Relaxed structures: LaPdSn

Films of LaPdSn with (001) faces were cut to different thicknesses. Each has the bulk's composition, and bare surfaces. The in-plane lattice was held at the bulk's, and all atoms relaxed.

The (001) surface of LaPdSn (Pnma), 4.0 Å film, relaxed in r2SCAN:
6
Lattice="7.6992 0 0 0 4.776 0 0 0 16.1099" pbc="T T F"
La 3.607 3.582 6.644
Pd 5.735 1.194 7.374
Sn 0.991 1.194 7.643
Sn 6.709 3.582 8.467
Pd 1.964 3.582 8.736
La 4.092 1.194 9.466

The (001) surface of LaPdSn (Pnma), 4.0 Å film, relaxed in PBEsol:
6
Lattice="7.5718 0 0 0 4.7276 0 0 0 16.1099" pbc="T T F"
La 3.585 3.546 6.652
Pd 5.641 1.182 7.381
Sn 0.985 1.182 7.628
Sn 6.587 3.546 8.481
Pd 1.931 3.546 8.729
La 3.986 1.182 9.457

The (001) surface of LaPdSn (Pnma), 7.9 Å film, relaxed in r2SCAN:
12
Lattice="7.6992 0 0 0 4.776 0 0 0 20.064" pbc="T T F"
La 3.592 3.582 6.715
Sn 1.217 1.194 7.302
Pd 5.93 1.194 7.475
Sn 6.563 3.582 8.439
Pd 1.788 3.582 8.839
La 4.007 1.194 9.612
La 0.158 1.194 10.452
Pd 5.637 3.582 11.225
Sn 2.714 3.582 11.625
Pd 2.081 1.194 12.589
Sn 5.067 1.194 12.762
La 7.441 3.582 13.349

The (001) surface of LaPdSn (Pnma), 7.9 Å film, relaxed in PBEsol:
12
Lattice="7.5718 0 0 0 4.7276 0 0 0 20.064" pbc="T T F"
La 3.553 3.546 6.749
Sn 1.173 1.182 7.328
Pd 5.833 1.182 7.461
Sn 6.457 3.546 8.488
Pd 1.747 3.546 8.859
La 3.953 1.182 9.584
La 0.167 1.182 10.48
Pd 5.533 3.546 11.205
Sn 2.671 3.546 11.577
Pd 2.047 1.182 12.603
Sn 4.959 1.182 12.736
La 7.339 3.546 13.315

The (001) surface of LaPdSn (Pnma), 11.9 Å film, relaxed in r2SCAN:
18
Lattice="7.6992 0 0 0 4.776 0 0 0 24.0182" pbc="T T F"
La 3.122 3.582 6.756
Sn 0.748 1.194 7.267
Pd 5.538 1.194 7.401
Sn 6.195 3.582 8.412
Pd 1.325 3.582 8.782
La 3.879 1.194 9.684
La 0.018 1.194 10.508
Pd 5.485 3.582 11.216
Sn 2.436 3.582 11.322
Sn 5.263 1.194 12.696
Pd 2.214 1.194 12.803
La 7.681 3.582 13.51
La 3.82 3.582 14.334
Pd 6.374 1.194 15.236
Sn 1.504 1.194 15.606
Pd 2.161 3.582 16.617
Sn 6.951 3.582 16.751
La 4.577 1.194 17.262

The (001) surface of LaPdSn (Pnma), 11.9 Å film, relaxed in PBEsol:
18
Lattice="7.5718 0 0 0 4.7276 0 0 0 24.0182" pbc="T T F"
La 3.146 3.546 6.797
Sn 0.788 1.182 7.319
Pd 5.482 1.182 7.423
Sn 6.128 3.546 8.477
Pd 1.349 3.546 8.827
La 3.811 1.182 9.657
La 0.031 1.182 10.539
Pd 5.385 3.546 11.223
Sn 2.441 3.546 11.351
Sn 5.131 1.182 12.667
Pd 2.187 1.182 12.795
La 7.541 3.546 13.479
La 3.761 3.546 14.362
Pd 6.223 1.182 15.191
Sn 1.444 1.182 15.541
Pd 2.09 3.546 16.596
Sn 6.784 3.546 16.699
La 4.426 1.182 17.221

The (001) surface of LaPdSn (Pnma), 15.8 Å film, relaxed in r2SCAN:
24
Lattice="7.6992 0 0 0 4.776 0 0 0 27.9723" pbc="T T F"
La 3.334 3.582 6.723
Sn 0.967 1.194 7.229
Pd 5.773 1.194 7.372
Sn 6.386 3.582 8.402
Pd 1.527 3.582 8.743
La 4.07 1.194 9.639
La 0.193 1.194 10.473
Pd 5.653 3.582 11.201
Sn 2.581 3.582 11.295
Pd 2.495 1.194 12.667
Sn 5.435 1.194 12.685
La 0.083 3.582 13.605
La 3.932 3.582 14.367
Sn 1.585 1.194 15.287
Pd 6.345 1.194 15.305
Sn 6.43 3.582 16.678
Pd 1.804 3.582 16.771
La 4.042 1.194 17.499
La 0.22 1.194 18.334
Pd 5.377 3.582 19.229
Sn 2.537 3.582 19.571
Pd 1.923 1.194 20.6
Sn 4.816 1.194 20.743
La 7.183 3.582 21.25

The (001) surface of LaPdSn (Pnma), 15.8 Å film, relaxed in PBEsol:
24
Lattice="7.5718 0 0 0 4.7276 0 0 0 27.9723" pbc="T T F"
La 3.337 3.546 6.794
Sn 0.981 1.182 7.304
Pd 5.691 1.182 7.424
Sn 6.296 3.546 8.494
Pd 1.527 3.546 8.807
La 3.983 1.182 9.647
La 0.188 1.182 10.524
Pd 5.528 3.546 11.234
Sn 2.569 3.546 11.34
Pd 2.416 1.182 12.696
Sn 5.292 1.182 12.687
La 0.052 3.546 13.567
La 3.838 3.546 14.405
Sn 1.506 1.182 15.286
Pd 6.202 1.182 15.276
Sn 6.355 3.546 16.632
Pd 1.742 3.546 16.738
La 3.974 1.182 17.448
La 0.197 1.182 18.325
Pd 5.313 3.546 19.165
Sn 2.51 3.546 19.478
Pd 1.905 1.182 20.548
Sn 4.767 1.182 20.668
La 7.123 3.546 21.179
